Relaxed structures: Ba4Bi2O

One point defect at a time was put into Ba4Bi2O: Ba vacancy (site 2 of 3); Ba vacancy (site 3 of 3). The perfect cell has 28 atoms. Its lattice was held, and the atoms relaxed.

A neutral Ba vacancy (site 2 of 3) in Ba4Bi2O (P21/m), 28-atom cell, relaxed in r2SCAN (doubtful: the cell, or its vacuum, may be too small for this result):
27
Lattice="-3.6645 0 9.8058 7.4282 -7.7402 -0.0506 7.4282 7.7402 -0.0506" pbc="T T T"
Bi 4.603 1.092 0.234
Ba 6.457 -2.013 0.331
Bi 12.503 2.081 0.283
Ba 6.325 6.361 0.459
O 8.663 1.873 2.151
O 1.321 1.979 2.215
Ba 10.153 0.067 2.284
Ba 9.936 3.803 2.28
Ba 2.91 3.765 2.772
Ba 2.537 0.02 2.919
Ba 6.593 1.62 3.261
Ba 6.604 -5.545 3.419
Bi 7.132 5.707 3.912
Bi 7.598 -2.011 4.114
Bi 3.625 -5.728 5.604
Bi 4 1.847 5.769
Ba 4.622 -2.208 6.348
Ba 4.438 6.283 6.286
Ba 1.237 -0.128 6.824
Ba 8.254 3.888 7.06
Ba 8.162 -0.035 7.165
Ba 1.367 3.857 7.315
O 2.456 -2.081 7.597
O 9.92 -1.768 7.752
Ba 4.918 -5.641 9.346
Bi 6.39 -2.304 9.383
Bi -1.013 -1.276 9.423

A neutral Ba vacancy (site 2 of 3) in Ba4Bi2O (P21/m), 28-atom cell, relaxed in PBEsol (doubtful: the cell, or its vacuum, may be too small for this result):
27
Lattice="-3.6338 0 9.7108 7.2618 -7.6049 -0.089 7.2618 7.6049 -0.089" pbc="T T T"
Bi 4.508 1.108 0.201
Bi 12.197 2.05 0.206
Ba 6.305 -1.978 0.297
Ba 6.182 6.246 0.406
O 8.49 1.836 2.074
Ba 9.959 0.041 2.222
O 1.301 1.93 2.19
Ba 9.734 3.759 2.218
Ba 2.882 3.702 2.738
Ba 2.521 0.001 2.89
Ba 6.451 1.592 3.193
Ba 6.448 -5.47 3.344
Bi 6.932 5.614 3.815
Bi 7.398 -1.983 4.007
Bi 3.49 -5.626 5.528
Bi 3.952 1.823 5.739
Ba 4.463 -2.189 6.245
Ba 4.282 6.176 6.183
Ba 1.154 -0.095 6.723
Ba 7.958 3.823 6.927
Ba 7.872 -0.013 7.028
Ba 1.271 3.779 7.194
O 2.338 -2.037 7.494
O 9.626 -1.73 7.592
Ba 4.747 -5.547 9.211
Bi 6.209 -2.275 9.247
Bi -1.031 -1.266 9.323

A neutral Ba vacancy (site 2 of 3) in Ba4Bi2O (P21/m), 28-atom cell, relaxed in r2SCAN+D3(BJ) (doubtful: the cell, or its vacuum, may be too small for this result):
27
Lattice="-3.6702 0 9.8019 7.3188 -7.662 -0.0958 7.3188 7.662 -0.0958" pbc="T T T"
Bi 4.566 1.1 0.214
Bi 12.303 2.063 0.2
Ba 6.359 -2.004 0.294
Ba 6.23 6.284 0.405
O 8.535 1.864 2.049
Ba 10.013 0.054 2.206
O 1.324 1.941 2.225
Ba 9.801 3.788 2.202
Ba 2.9 3.737 2.767
Ba 2.549 0.001 2.921
Ba 6.513 1.617 3.23
Ba 6.496 -5.522 3.375
Bi 6.981 5.673 3.846
Bi 7.445 -2.005 4.042
Bi 3.509 -5.668 5.559
Bi 3.999 1.842 5.801
Ba 4.299 6.218 6.227
Ba 4.489 -2.208 6.297
Ba 1.169 -0.093 6.796
Ba 8.005 3.845 6.983
Ba 7.92 -0.012 7.092
Ba 1.287 3.8 7.277
O 2.342 -2.058 7.552
O 9.697 -1.747 7.657
Ba 4.781 -5.589 9.295
Bi 6.24 -2.292 9.323
Bi -1.054 -1.26 9.404

A neutral Ba vacancy (site 3 of 3) in Ba4Bi2O (P21/m), 28-atom cell, spin-polarized, relaxed in r2SCAN:
27
Lattice="-3.6645 0 9.8058 7.4282 -7.7402 -0.0506 7.4282 7.7402 -0.0506" pbc="T T T"
Ba 6.148 -2.183 0.329
Bi 5.051 2.036 0.303
Bi 12.516 1.859 0.369
Ba 6.13 5.821 0.356
O 1.49 1.938 2.024
O 8.844 1.925 2.033
Ba 10.217 -0.005 2.55
Ba 2.998 0.096 2.644
Ba 2.777 3.888 2.561
Ba 2.912 -3.998 2.7
Ba 6.883 -5.91 3.408
Ba 6.754 2.034 3.385
Bi 7.487 5.825 3.814
Bi 7.252 -1.808 3.989
Bi 4.089 -6.023 5.694
Bi 3.637 2.047 5.652
Ba 4.241 -2.145 6.364
Ba 4.495 5.707 6.408
Ba 8.283 -3.724 7.033
Ba 8.465 0.199 7.055
Ba 0.856 -0.14 7.151
O 9.775 -1.836 7.58
O 2.476 -1.619 7.831
Ba 4.955 -5.9 9.286
Bi 6.107 -1.896 9.336
Ba 4.92 1.891 9.277
Bi -1.407 -1.976 9.65

A neutral Ba vacancy (site 3 of 3) in Ba4Bi2O (P21/m), 28-atom cell, spin-polarized, relaxed in PBEsol:
27
Lattice="-3.6338 0 9.7108 7.2618 -7.6049 -0.089 7.2618 7.6049 -0.089" pbc="T T T"
Ba 6.033 -2.099 0.316
Bi 12.162 1.896 0.277
Bi 4.904 1.968 0.256
Ba 6.061 5.688 0.32
O 1.431 1.911 1.968
O 8.624 1.881 1.98
Ba 10.053 -0.002 2.512
Ba 2.756 3.82 2.538
Ba 2.846 0.036 2.565
Ba 2.781 -3.885 2.702
Ba 6.703 -5.739 3.346
Ba 6.572 1.957 3.328
Bi 7.154 5.753 3.756
Bi 7.109 -1.777 3.906
Bi 3.978 -5.887 5.617
Bi 3.485 1.929 5.558
Ba 4.143 -2.043 6.263
Ba 4.359 5.574 6.266
Ba 8.034 -3.673 6.898
Ba 8.243 0.213 6.919
Ba 0.742 -0.158 7.043
O 9.523 -1.809 7.443
O 2.43 -1.54 7.75
Ba 4.778 -5.757 9.127
Bi 5.988 -1.869 9.221
Ba 4.775 1.822 9.158
Bi -1.324 -2.039 9.468

A neutral Ba vacancy (site 3 of 3) in Ba4Bi2O (P21/m), 28-atom cell, spin-polarized, relaxed in r2SCAN+D3(BJ):
27
Lattice="-3.6702 0 9.8019 7.3188 -7.662 -0.0958 7.3188 7.662 -0.0958" pbc="T T T"
Ba 6.044 -2.146 0.287
Bi 12.311 1.858 0.276
Bi 4.979 2.009 0.266
Ba 6.036 5.763 0.302
O 1.48 1.917 2.015
O 8.728 1.902 1.999
Ba 10.091 -0.024 2.509
Ba 2.96 0.064 2.627
Ba 2.763 3.858 2.556
Ba 2.887 -3.938 2.709
Ba 6.777 -5.831 3.36
Ba 6.653 2.018 3.352
Bi 7.313 5.762 3.765
Bi 7.081 -1.795 3.915
Bi 3.561 1.996 5.632
Bi 4.028 -5.959 5.67
Ba 4.098 -2.113 6.308
Ba 4.386 5.63 6.35
Ba 8.075 -3.695 6.944
Ba 8.274 0.229 6.956
Ba 0.743 -0.117 7.107
O 9.564 -1.812 7.479
O 2.35 -1.604 7.784
Ba 4.832 -5.82 9.23
Ba 4.82 1.868 9.234
Bi 5.961 -1.887 9.278
Bi -1.422 -1.99 9.618
